Relaxed structures: LuHCl

Sheets with different numbers of (0001) layers were taken from layered LuHCl, stacked as in the bulk. Each sheet stands free in vacuum, and its atoms and in-plane lattice relaxed.

LuHCl (R-3m), relaxed in r2SCAN+D3(BJ) (our DFT code):
{"group": "R-3m", "cell": {"a": 3.609, "c": 26.866}, "sites": [["Cl", "6c", 0, 0, 0.3893], ["H", "6c", 0, 0, 0.1968], ["Lu", "6c", 0, 0, 0.1183]]}

LuHCl (R-3m), relaxed in rVV10 (our DFT code):
{"group": "R-3m", "cell": {"a": 3.65, "c": 26.845}, "sites": [["Cl", "6c", 0, 0, 0.3876], ["H", "6c", 0, 0, 0.1971], ["Lu", "6c", 0, 0, 0.1175]]}

LuHCl (R-3m), relaxed in optPBE-vdW (VASP):
{"group": "R-3m", "cell": {"a": 3.654, "c": 27.264}, "sites": [["Cl", "6c", 0, 0, 0.3896], ["H", "6c", 0, 0, 0.1967], ["Lu", "6c", 0, 0, 0.1185]]}

LuHCl (R-3m), relaxed in r2SCAN+rVV10+SOC (our DFT code):
{"group": "R-3m", "cell": {"a": 3.605, "c": 26.829}, "sites": [["Cl", "6c", 0, 0, 0.3891], ["H", "6c", 0, 0, 0.1969], ["Lu", "6c", 0, 0, 0.1182]]}

LuHCl (R-3m), relaxed in vdW-DF-cx (SIESTA):
{"group": "R-3m", "cell": {"a": 3.592, "c": 26.92}, "sites": [["Cl", "6c", 0, 0, 0.3887], ["H", "6c", 0, 0, 0.1965], ["Lu", "6c", 0, 0, 0.118]]}

A sheet of LuHCl (R-3m), 1 layer, relaxed in r2SCAN+D3(BJ) (our DFT code):
6
Lattice="3.6146 0 0 -1.8073 3.1304 0 0 0 19.0323" pbc="T T F"
Cl 0 2.087 6.541
Lu 0 0 8.222
H 1.807 1.043 8.703
H 0 0 10.33
Lu 1.807 1.043 10.811
Cl 0 2.087 12.491

A sheet of LuHCl (R-3m), 1 layer, relaxed in rVV10 (our DFT code):
6
Lattice="3.6522 0 0 -1.8261 3.1629 0 0 0 19.0323" pbc="T T F"
Cl 0 2.109 6.5
Lu 0 0 8.202
H 1.826 1.054 8.696
H 0 0 10.337
Lu 1.826 1.054 10.83
Cl 0 2.109 12.532

A sheet of LuHCl (R-3m), 1 layer, relaxed in optPBE-vdW (VASP):
6
Lattice="3.6528 0 0 -1.8264 3.1634 0 0 0 19.0323" pbc="T T F"
Cl 0 2.109 6.506
Lu 0 0 8.208
H 1.826 1.054 8.696
H 0 0 10.336
Lu 1.826 1.054 10.824
Cl 0 2.109 12.526

A sheet of LuHCl (R-3m), 1 layer, relaxed in r2SCAN+rVV10+SOC (our DFT code):
6
Lattice="3.608 0 0 -1.804 3.1247 0 0 0 19.0323" pbc="T T F"
Cl 0 2.083 6.544
Lu 0 0 8.223
H 1.804 1.042 8.703
H 0 0 10.329
Lu 1.804 1.042 10.809
Cl 0 2.083 12.489

A sheet of LuHCl (R-3m), 1 layer, relaxed in vdW-DF-cx (SIESTA):
6
Lattice="3.5899 0 0 -1.7949 3.1089 0 0 0 19.0323" pbc="T T F"
Cl 0 2.073 6.518
Lu 0 0 8.211
H 1.795 1.036 8.711
H 0 0 10.322
Lu 1.795 1.036 10.822
Cl 0 2.073 12.514

A sheet of LuHCl (R-3m), 2 layers, relaxed in r2SCAN+D3(BJ) (our DFT code):
12
Lattice="3.6139 0 0 -1.8069 3.1297 0 0 0 27.9804" pbc="T T F"
Cl 0 2.086 6.542
Lu 0 0 8.222
H 1.807 1.043 8.704
H 0 0 10.33
Lu 1.807 1.043 10.811
Cl 0 2.086 12.485
Cl 0 0 15.495
Lu 1.807 1.043 17.17
H 0 2.086 17.651
H 1.807 1.043 19.277
Lu 0 2.086 19.758
Cl 0 0 21.439

A sheet of LuHCl (R-3m), 2 layers, relaxed in rVV10 (our DFT code):
12
Lattice="3.6528 0 0 -1.8264 3.1634 0 0 0 27.9804" pbc="T T F"
Cl 0 2.109 6.498
Lu 0 0 8.2
H 1.826 1.054 8.694
H 0 0 10.334
Lu 1.826 1.054 10.829
Cl 0 2.109 12.526
Cl 0 0 15.454
Lu 1.826 1.054 17.152
H 0 2.109 17.646
H 1.826 1.054 19.287
Lu 0 2.109 19.781
Cl 0 0 21.483

A sheet of LuHCl (R-3m), 2 layers, relaxed in optPBE-vdW (VASP):
12
Lattice="3.6545 0 0 -1.8273 3.1649 0 0 0 27.9804" pbc="T T F"
Cl 0 2.11 6.427
Lu 0 0 8.129
H 1.827 1.055 8.616
H 0 0 10.257
Lu 1.827 1.055 10.744
Cl 0 2.11 12.443
Cl 0 0 15.537
Lu 1.827 1.055 17.237
H 0 2.11 17.724
H 1.827 1.055 19.365
Lu 0 2.11 19.852
Cl 0 0 21.553

A sheet of LuHCl (R-3m), 2 layers, relaxed in r2SCAN+rVV10+SOC (our DFT code):
12
Lattice="3.6082 0 0 -1.8041 3.1248 0 0 0 27.9804" pbc="T T F"
Cl 0 2.083 6.545
Lu 0 0 8.224
H 1.804 1.042 8.704
H 0 0 10.33
Lu 1.804 1.042 10.811
Cl 0 2.083 12.487
Cl 0 0 15.493
Lu 1.804 1.042 17.17
H 0 2.083 17.65
H 1.804 1.042 19.276
Lu 0 2.083 19.756
Cl 0 0 21.436

A sheet of LuHCl (R-3m), 2 layers, relaxed in vdW-DF-cx (SIESTA):
12
Lattice="3.5913 0 0 -1.7956 3.1101 0 0 0 27.9804" pbc="T T F"
Cl 0 2.073 6.505
Lu 0 0 8.196
H 1.796 1.037 8.699
H 0 0 10.309
Lu 1.796 1.037 10.811
Cl 0 2.073 12.499
Cl 0 0 15.481
Lu 1.796 1.037 17.169
H 0 2.073 17.672
H 1.796 1.037 19.282
Lu 0 2.073 19.784
Cl 0 0 21.475

A sheet of LuHCl (R-3m), 3 layers, relaxed in r2SCAN+D3(BJ) (our DFT code) (doubtful):
18
Lattice="3.6136 0 0 -1.8068 3.1295 0 0 0 36.9286" pbc="T T F"
Cl 0 2.086 6.543
Lu 0 0 8.223
H 1.807 1.043 8.705
H 0 0 10.331
Lu 1.807 1.043 10.812
Cl 0 2.086 12.487
Cl 0 0 15.496
Lu 1.807 1.043 17.17
H 0 2.086 17.651
H 1.807 1.043 19.277
Lu 0 2.086 19.758
Cl 0 0 21.433
Cl 1.807 1.043 24.442
Lu 0 2.086 26.117
H 0 0 26.598
H 0 2.086 28.224
Lu 0 0 28.705
Cl 1.807 1.043 30.386

A sheet of LuHCl (R-3m), 3 layers, relaxed in rVV10 (our DFT code):
18
Lattice="3.653 0 0 -1.8265 3.1636 0 0 0 36.9286" pbc="T T F"
Cl 0 2.109 6.499
Lu 0 0 8.201
H 1.827 1.055 8.695
H 0 0 10.335
Lu 1.827 1.055 10.83
Cl 0 2.109 12.527
Cl 0 0 15.452
Lu 1.827 1.055 17.149
H 0 2.109 17.644
H 1.827 1.055 19.284
Lu 0 2.109 19.779
Cl 0 0 21.476
Cl 1.827 1.055 24.402
Lu 0 2.109 26.099
H 0 0 26.593
H 0 2.109 28.234
Lu 0 0 28.728
Cl 1.827 1.055 30.43

A sheet of LuHCl (R-3m), 3 layers, relaxed in optPBE-vdW (VASP):
18
Lattice="3.6544 0 0 -1.8272 3.1648 0 0 0 36.9286" pbc="T T F"
Cl 0 2.11 6.331
Lu 0 0 8.032
H 1.827 1.055 8.52
H 0 0 10.161
Lu 1.827 1.055 10.648
Cl 0 2.11 12.348
Cl 0 0 15.456
Lu 1.827 1.055 17.156
H 0 2.11 17.644
H 1.827 1.055 19.285
Lu 0 2.11 19.773
Cl 0 0 21.473
Cl 1.827 1.055 24.581
Lu 0 2.11 26.281
H 0 0 26.768
H 0 2.11 28.409
Lu 0 0 28.896
Cl 1.827 1.055 30.597

A sheet of LuHCl (R-3m), 3 layers, relaxed in r2SCAN+rVV10+SOC (our DFT code):
18
Lattice="3.6082 0 0 -1.8041 3.1248 0 0 0 36.9286" pbc="T T F"
Cl 0 2.083 6.546
Lu 0 0 8.226
H 1.804 1.042 8.706
H 0 0 10.332
Lu 1.804 1.042 10.813
Cl 0 2.083 12.489
Cl 0 0 15.494
Lu 1.804 1.042 17.17
H 0 2.083 17.651
H 1.804 1.042 19.277
Lu 0 2.083 19.758
Cl 0 0 21.434
Cl 1.804 1.042 24.44
Lu 0 2.083 26.116
H 0 0 26.597
H 0 2.083 28.222
Lu 0 0 28.703
Cl 1.804 1.042 30.382

A sheet of LuHCl (R-3m), 3 layers, relaxed in vdW-DF-cx (SIESTA):
18
Lattice="3.5932 0 0 -1.7966 3.1118 0 0 0 36.9286" pbc="T T F"
Cl 0 2.075 6.521
Lu 0 0 8.212
H 1.797 1.037 8.711
H 0 0 10.323
Lu 1.797 1.037 10.822
Cl 0 2.075 12.509
Cl 0 0 15.472
Lu 1.797 1.037 17.159
H 0 2.075 17.659
H 1.797 1.037 19.27
Lu 0 2.075 19.77
Cl 0 0 21.457
Cl 1.797 1.037 24.419
Lu 0 2.075 26.106
H 0 0 26.606
H 0 2.075 28.217
Lu 0 0 28.716
Cl 1.797 1.037 30.407
